Relaxed structures: Cd4SSe2Te

A uniaxial stress strained Cd4SSe2Te along [010]. Positive strain is tensile. Indices refer to the conventional cell of the ordered crystal (Pmm2). On the tetragonal axes of the simpler crystal in which S and Se aren't told apart, [010] is of the type <100>. The atoms and the rest of the lattice relaxed, so that the only stress is the imposed one.

Cd4SSe2Te (Pmm2), -2% uniaxial strain along [010], relaxed in PBEsol (VASP):
{"group": "Pmm2", "cell": {"a": 4.257, "b": 4.341, "c": 12.364}, "sites": [["Cd", "1a", 0, 0, 0.4947], ["Cd", "1a", 0, 0, 0.9886], ["Cd", "1d", 0.5, 0.5, 0.2717], ["Cd", "1d", 0.5, 0.5, 0.7409], ["S", "1b", 0, 0.5, 0.3856], ["Se", "1b", 0, 0.5, 0.8667], ["Se", "1c", 0.5, 0, 0.6198], ["Te", "1c", 0.5, 0, 0.1321]]}

Cd4SSe2Te (Pmm2), -1% uniaxial strain along [010], relaxed in PBEsol (VASP):
{"group": "Pmm2", "cell": {"a": 4.3, "b": 4.342, "c": 12.274}, "sites": [["Cd", "1a", 0, 0, 0.4951], ["Cd", "1a", 0, 0, 0.989], ["Cd", "1d", 0.5, 0.5, 0.2725], ["Cd", "1d", 0.5, 0.5, 0.7413], ["S", "1b", 0, 0.5, 0.3852], ["Se", "1b", 0, 0.5, 0.866], ["Se", "1c", 0.5, 0, 0.6192], ["Te", "1c", 0.5, 0, 0.1317]]}

Cd4SSe2Te (Pmm2), +1% uniaxial strain along [010], relaxed in PBEsol (VASP):
{"group": "Pmm2", "cell": {"a": 4.344, "b": 4.387, "c": 12.091}, "sites": [["Cd", "1a", 0, 0, 0.0101], ["Cd", "1a", 0, 0, 0.5039], ["Cd", "1d", 0.5, 0.5, 0.2579], ["Cd", "1d", 0.5, 0.5, 0.726], ["S", "1c", 0.5, 0, 0.6156], ["Se", "1b", 0, 0.5, 0.3821], ["Se", "1c", 0.5, 0, 0.1353], ["Te", "1b", 0, 0.5, 0.8692]]}

Cd4SSe2Te (Pmm2), +2% uniaxial strain along [010], relaxed in PBEsol (VASP):
{"group": "Pmm2", "cell": {"a": 4.346, "b": 4.43, "c": 11.995}, "sites": [["Cd", "1a", 0, 0, 0.0097], ["Cd", "1a", 0, 0, 0.5034], ["Cd", "1d", 0.5, 0.5, 0.2576], ["Cd", "1d", 0.5, 0.5, 0.7252], ["S", "1c", 0.5, 0, 0.6159], ["Se", "1b", 0, 0.5, 0.3827], ["Se", "1c", 0.5, 0, 0.136], ["Te", "1b", 0, 0.5, 0.8696]]}

Cd4SSe2Te (Pmm2), +2% uniaxial strain along [010], other dimensions held, relaxed in PBEsol (VASP):
{"group": "Pmm2", "cell": {"a": 4.342, "b": 4.43, "c": 12.184}, "sites": [["Cd", "1a", 0, 0, 0.0095], ["Cd", "1a", 0, 0, 0.5033], ["Cd", "1d", 0.5, 0.5, 0.2574], ["Cd", "1d", 0.5, 0.5, 0.7258], ["S", "1c", 0.5, 0, 0.6161], ["Se", "1b", 0, 0.5, 0.3825], ["Se", "1c", 0.5, 0, 0.1357], ["Te", "1b", 0, 0.5, 0.8697]]}
